Relaxed structures: Co5NiCu2

In Co5NiCu2, one Co atom in 20 (next to 8 Co and 4 Cu) was replaced by Mn, Fe or Ru. All runs used one cell of 32 atoms, in which the atoms and the lattice relaxed.

Co5NiCu2 (Pmm2), spin-polarized, relaxed in PBEsol:
{"group": "Pmm2", "cell": {"a": 2.474, "b": 8.078, "c": 4.25}, "sites": [["Co", "1d", 0.5, 0.5, 0.8303], ["Co", "2g", 0, 0.2547, 0.6716], ["Co", "2h", 0.5, 0.2489, 0.1706], ["Cu", "1b", 0, 0.5, 0.3291], ["Cu", "1c", 0.5, 0, 0.8278], ["Ni", "1a", 0, 0, 0.3284]]}

Mn substituting for Co (next to 8 Co and 4 Cu) in Co5NiCu2 (Pmm2), 1 in 20, spin-polarized, relaxed in PBEsol:
{"group": "Amm2", "cell": {"a": 8.1, "b": 9.901, "c": 8.52}, "sites": [["Co", "2b", 0.5, 0, 0.2091], ["Co", "4c", 0.246, 0, 0.5396], ["Co", "4c", 0.2492, 0, 0.0392], ["Co", "4e", 0.5, 0.25, 0.2094], ["Co", "8f", 0.2497, 0.2493, 0.5407], ["Co", "8f", 0.2512, 0.1252, 0.7899], ["Co", "8f", 0.255, 0.1251, 0.289], ["Cu", "2a", 0, 0, 0.2114], ["Cu", "2a", 0, 0, 0.7108], ["Cu", "4d", 0, 0.2494, 0.2106], ["Cu", "4e", 0.5, 0.1247, 0.4587], ["Cu", "4e", 0.5, 0.1262, 0.9609], ["Mn", "2b", 0.5, 0, 0.7101], ["Ni", "4d", 0, 0.125, 0.9611], ["Ni", "4d", 0, 0.1256, 0.4604]]}

Mn substituting for Co (next to 8 Co and 4 Cu) in Co5NiCu2 (Pmm2), 1 in 20, spin-polarized, relaxed in r2SCAN:
{"group": "Amm2", "cell": {"a": 8.25, "b": 9.935, "c": 8.612}, "sites": [["Co", "2b", 0.5, 0, 0.2095], ["Co", "4c", 0.2444, 0, 0.5387], ["Co", "4c", 0.2493, 0, 0.0405], ["Co", "4e", 0.5, 0.2468, 0.2088], ["Co", "8f", 0.247, 0.1243, 0.7918], ["Co", "8f", 0.2499, 0.2485, 0.5419], ["Co", "8f", 0.2537, 0.1258, 0.2883], ["Cu", "2a", 0, 0, 0.2114], ["Cu", "2a", 0, 0, 0.7095], ["Cu", "4d", 0, 0.2496, 0.2099], ["Cu", "4e", 0.5, 0.125, 0.4579], ["Cu", "4e", 0.5, 0.1265, 0.9594], ["Mn", "2b", 0.5, 0, 0.7083], ["Ni", "4d", 0, 0.1248, 0.9618], ["Ni", "4d", 0, 0.1261, 0.4597]]}

Fe substituting for Co (next to 8 Co and 4 Cu) in Co5NiCu2 (Pmm2), 1 in 20, spin-polarized, relaxed in PBEsol:
{"group": "Amm2", "cell": {"a": 8.086, "b": 9.895, "c": 8.514}, "sites": [["Co", "2b", 0.5, 0, 0.2093], ["Co", "4c", 0.2479, 0, 0.5397], ["Co", "4c", 0.2491, 0, 0.0395], ["Co", "4e", 0.5, 0.2493, 0.7095], ["Co", "8f", 0.2493, 0.2496, 0.5404], ["Co", "8f", 0.253, 0.125, 0.7896], ["Co", "8f", 0.255, 0.1252, 0.289], ["Cu", "2a", 0, 0, 0.2114], ["Cu", "2a", 0, 0, 0.7109], ["Cu", "4d", 0, 0.2497, 0.2109], ["Cu", "4e", 0.5, 0.1249, 0.4592], ["Cu", "4e", 0.5, 0.1256, 0.9609], ["Fe", "2b", 0.5, 0, 0.7096], ["Ni", "4d", 0, 0.125, 0.961], ["Ni", "4d", 0, 0.1253, 0.4606]]}

Fe substituting for Co (next to 8 Co and 4 Cu) in Co5NiCu2 (Pmm2), 1 in 20, spin-polarized, relaxed in r2SCAN:
{"group": "Amm2", "cell": {"a": 8.215, "b": 9.944, "c": 8.591}, "sites": [["Co", "2b", 0.5, 0, 0.2108], ["Co", "4c", 0.247, 0, 0.5398], ["Co", "4c", 0.2488, 0, 0.0389], ["Co", "4e", 0.5, 0.2499, 0.7109], ["Co", "8f", 0.2491, 0.2492, 0.5404], ["Co", "8f", 0.251, 0.1247, 0.7895], ["Co", "8f", 0.2536, 0.125, 0.288], ["Cu", "2a", 0, 0, 0.2109], ["Cu", "2a", 0, 0, 0.7105], ["Cu", "4d", 0, 0.2499, 0.2105], ["Cu", "4e", 0.5, 0.1248, 0.4599], ["Cu", "4e", 0.5, 0.1259, 0.9614], ["Fe", "2b", 0.5, 0, 0.7107], ["Ni", "4d", 0, 0.1249, 0.9613], ["Ni", "4d", 0, 0.1254, 0.4602]]}

Ru substituting for Co (next to 8 Co and 4 Cu) in Co5NiCu2 (Pmm2), 1 in 20, spin-polarized, relaxed in PBEsol:
{"group": "Amm2", "cell": {"a": 8.097, "b": 9.942, "c": 8.542}, "sites": [["Co", "2b", 0.5, 0, 0.2089], ["Co", "4c", 0.246, 0, 0.5373], ["Co", "4c", 0.2489, 0, 0.0394], ["Co", "4e", 0.5, 0.2481, 0.2099], ["Co", "8f", 0.2485, 0.2491, 0.5407], ["Co", "8f", 0.2514, 0.1273, 0.7913], ["Co", "8f", 0.2543, 0.1246, 0.2883], ["Cu", "2a", 0, 0, 0.2111], ["Cu", "2a", 0, 0, 0.7111], ["Cu", "4d", 0, 0.2495, 0.2108], ["Cu", "4e", 0.5, 0.1257, 0.4563], ["Cu", "4e", 0.5, 0.127, 0.9634], ["Ni", "4d", 0, 0.1249, 0.9615], ["Ni", "4d", 0, 0.1255, 0.4602], ["Ru", "2b", 0.5, 0, 0.71]]}

Ru substituting for Co (next to 8 Co and 4 Cu) in Co5NiCu2 (Pmm2), 1 in 20, spin-polarized, relaxed in r2SCAN:
{"group": "Amm2", "cell": {"a": 8.228, "b": 10.007, "c": 8.596}, "sites": [["Co", "2b", 0.5, 0, 0.21], ["Co", "4c", 0.2444, 0, 0.5382], ["Co", "4c", 0.2487, 0, 0.0375], ["Co", "4e", 0.5, 0.2471, 0.211], ["Co", "8f", 0.2488, 0.2485, 0.5407], ["Co", "8f", 0.2496, 0.1283, 0.7911], ["Co", "8f", 0.2529, 0.1239, 0.287], ["Cu", "2a", 0, 0, 0.2103], ["Cu", "2a", 0, 0, 0.7122], ["Cu", "4d", 0, 0.249, 0.2104], ["Cu", "4e", 0.5, 0.1253, 0.4575], ["Cu", "4e", 0.5, 0.1274, 0.9638], ["Ni", "4d", 0, 0.1254, 0.4603], ["Ni", "4d", 0, 0.1255, 0.9616], ["Ru", "2b", 0.5, 0, 0.7114]]}
